Relaxed structures: GaAl2N3

One point defect at a time was put into GaAl2N3: N vacancy (next to 1 Al and 3 Ga); N vacancy (next to 4 Al). The perfect cell has 24 atoms. Its lattice was held, and the atoms relaxed.

A neutral N vacancy (next to 4 Al) in GaAl2N3 (P3m1), 24-atom cell, spin-polarized, relaxed in PBEsol (VASP):
{"group": "P3m1", "cell": {"a": 6.248, "c": 7.65}, "sites": [["Al", "1a", 0, 0, 0.3428], ["Al", "1c", "2/3", "1/3", 0.6658], ["Al", "3d", 0.0011, 0.5005, 0.3353], ["Al", "3d", 0.1668, 0.3337, 0.6619], ["Ga", "1b", "1/3", "2/3", 0.9987], ["Ga", "3d", 0.3331, 0.1666, 0.001], ["N", "1b", "1/3", "2/3", 0.2543], ["N", "1c", "2/3", "1/3", 0.9125], ["N", "3d", 0.1658, 0.3316, 0.9089], ["N", "3d", 0.3326, 0.1663, 0.2573], ["N", "3d", 0.5007, 0.0015, 0.5831]]}
